Relaxed structures: Ta2W3C2N3

The amount of H in Ta2W3C2N3 was varied, by putting it in place of one N atom (site 1 of 3) in cells of 30 and 20 atoms. In each cell the atoms and the lattice relaxed.

H substituting for N (site 1 of 3) in Ta2W3C2N3 (P3m1), 11.1% H, relaxed in PBEsol (VASP):
{"group": "P31m", "cell": {"a": 5.041, "c": 14.196}, "sites": [["C", "1a", 0, 0, 0.3953], ["C", "1a", 0, 0, 0.8045], ["C", "2b", "1/3", "2/3", 0.3953], ["C", "2b", "1/3", "2/3", 0.7987], ["H", "1a", 0, 0, 0.9934], ["N", "1a", 0, 0, 0.2003], ["N", "1a", 0, 0, 0.6059], ["N", "2b", "1/3", "2/3", 0.2022], ["N", "2b", "1/3", "2/3", 0.6047], ["N", "2b", "1/3", "2/3", 0.997], ["Ta", "3c", 0, 0.3334, 0.5004], ["Ta", "3c", 0, 0.3369, 0.0973], ["W", "3c", 0, 0.3313, 0.7032], ["W", "3c", 0, 0.3325, 0.2999], ["W", "3c", 0, 0.3431, 0.9008]]}

H substituting for N (site 1 of 3) in Ta2W3C2N3 (P3m1), 16.7% H, relaxed in PBEsol (VASP):
20
Lattice="-1.4529 2.5174 -0.0737 -1.4537 -2.5178 0 0.7341 -0.4239 28.3889" pbc="T T T"
H -0.786 0.452 0.389
Ta -2.263 -0.374 1.288
N -0.848 0.488 2.78
W -2.337 -0.331 4.16
C -0.918 0.528 5.542
Ta -2.409 -0.289 7.003
N -0.994 0.572 8.527
W -2.482 -0.247 9.879
C -1.064 0.613 11.305
W -2.553 -0.206 12.672
N -1.136 0.654 14.1
Ta 0.28 -0.164 15.598
N -1.209 0.696 16.98
W 0.207 -0.122 18.457
C -1.28 0.737 19.758
Ta 0.135 -0.08 21.302
N -1.355 0.781 22.738
W 0.062 -0.038 24.187
C -1.426 0.821 25.539
W -0.008 0.002 26.97
